Zr4PtCu (P4/mmm)

The starting structure is a calculated one from the Open Quantum Materials Database.

How was it computed?
We optimised the atoms and lattice with plane-wave r2SCAN in our DFT code, keeping the symmetry. We then ran the hybrid HSE06 (our DFT code) on the result. For comparison we relaxed it with PBEsol (our DFT code) and the machine-learned potential MACE-MPA-0.

Computing times, on virtual CPUs of a shared AMD EPYC server
Method | k-points | One run
r2SCAN (our DFT code) | 12×12×4 | 53 s on 1 CPU
r2SCAN (VASP) | 12×12×4 | not given
PBEsol (our DFT code) | 12×12×4 | 31 s on 1 CPU
MS-B86bl (VASP) | 12×12×4 | not given
r2SCAN+SOC (our DFT code) | 12×12×4 | 56 s on 2 CPUs
HSE06 (our DFT code) | 11×11×4 | 34 s on 8 CPUs
MACE-MPA-0 | n/a | under 1 s on 1 CPU
One run is the wall time to compute the 6-atom cell from scratch, at fixed geometry with those k-points, plus any analysis of its bands, orbitals and charges, which differs between methods.

HSE06 tends to make a metal's bands too wide and its moments too large, so a GGA is often nearer to measurement. The density of states is a broadened average over interpolated bands, and can be 20% or more from the value at the Fermi level itself.

What does the calculation predict?
Property | r2SCAN | HSE06 | PBEsol | MACE-MPA-0
Formation energy (eV/atom) | −0.450 | n/a | −0.420 | −0.437
Volume per atom (Å³) | 19.75 | n/a | 19.16 | 19.78
Bulk modulus (GPa) | n/a | n/a | 132 | 148
Density of states at E_F (states/eV per atom) | 0.60 | 0.50 | 0.65 | n/a
Shear modulus (GPa) | n/a | n/a | 50 | 59
Debye temperature from elasticity (K) | n/a | n/a | 294 | 320
Highest phonon at Γ (cm⁻¹) | n/a | n/a | 227 | 213

It has no band gap in r2SCAN, and the states at the Fermi level are mainly Zr d. It has none in HSE06 either. The force field EAM disagrees on the shear modulus, giving 34 GPa.

What is known of its stability?
At 0 K, PBEsol finds no imaginary vibration at the zone centre.

Where are the atoms?
The crystal is tetragonal (P4/mmm). Its primitive cell in POSCAR format:
Zr4PtCu
1.0
3.3068 0 0
0 3.3068 0
0 0 10.8351
Cu Zr Pt
1 4 1
Direct
0.5 0.5 0.5
0 0 0.3456
0 0 0.6544
0.5 0.5 0.1548
0.5 0.5 0.8452
0 0 0